Computed properties of BaTiS3 (P3m1)

BaTiS3 was built from SrHfS3 (P3m1; itself made from La2O3 by substitution) by replacing Sr by Ba, then replacing Hf by Ti.

Method
PBEsol: plane-wave DFT (VASP), gave the structure
MACE-MPA-0: machine-learned potential, relaxed for itself

Computing times, on virtual CPUs of a shared server
Method | k-points | One run
PBEsol (VASP) | 10×10×6 | 1.7 min on 1 CPU
MACE-MPA-0 | n/a | under 1 s on 1 CPU
One run is the wall time to compute the 5-atom cell from scratch, at fixed geometry with those k-points, plus any analysis of its bands, orbitals and charges, which differs between methods.

A machine-learned potential finds that this structure, once disturbed, distorts and gains at least 154 meV per atom. The formation energy's elemental references include the S8 molecule.

Structure
The crystal is trigonal (P3m1). Its primitive cell in extended XYZ format, in Å:
5
Lattice="4.3092 0 0 -2.1546 3.7319 0 0 0 7.1306" pbc="T T T"
S 0 0 3.033
S 2.155 1.244 5.208
S 0 2.488 6.537
Ba 2.155 1.244 1.322
Ti 0 0 5.292

Ba has 7 S at 3.02 to 3.25 Å; Ti has 7 S at 2.26 to 2.78 Å.

Properties
Band gap (eV): PBEsol gives 0.73
Formation energy (eV/atom): PBEsol gives −1.392, MACE-MPA-0 gives −1.280
Volume per atom (Å³): PBEsol gives 22.93, MACE-MPA-0 gives 24.42
Harmonic-mean electron mass (m_e): PBEsol gives 0.794
Harmonic-mean hole mass (m_e): PBEsol gives 0.93
Highest TO phonon at Γ (cm⁻¹): MACE-MPA-0 gives 406

In PBEsol the gap is indirect; the valence edge is mainly S p; the conduction edge is mainly Ti d.

Experiment
A sample of this composition has been made, with a cell that fits P63cm (Chen et al., 2022).

Stability
At 0 K, local-orbital optB88-vdW in the program CP2K finds no imaginary vibration at the zone centre, though MACE-MPA-0 finds it unstable against strain.